Relaxed structures: GdScO3

In GdScO3, every Gd atom was replaced by Y, La or Lu. Each began in the structure of GdScO3, and the atoms and the lattice relaxed within its symmetry.

LaScO3 (P3m1), held on the lattice of GdScO3, relaxed in PBE (VASP):
{"group": "P3m1", "cell": {"a": 3.586, "c": 5.836}, "sites": [["La", "1b", "1/3", "2/3", 0.7847], ["O", "1a", 0, 0, 0.6163], ["O", "1b", "1/3", "2/3", 0.3177], ["O", "1c", "2/3", "1/3", 0.0103], ["Sc", "1a", 0, 0, 0.2711]]}
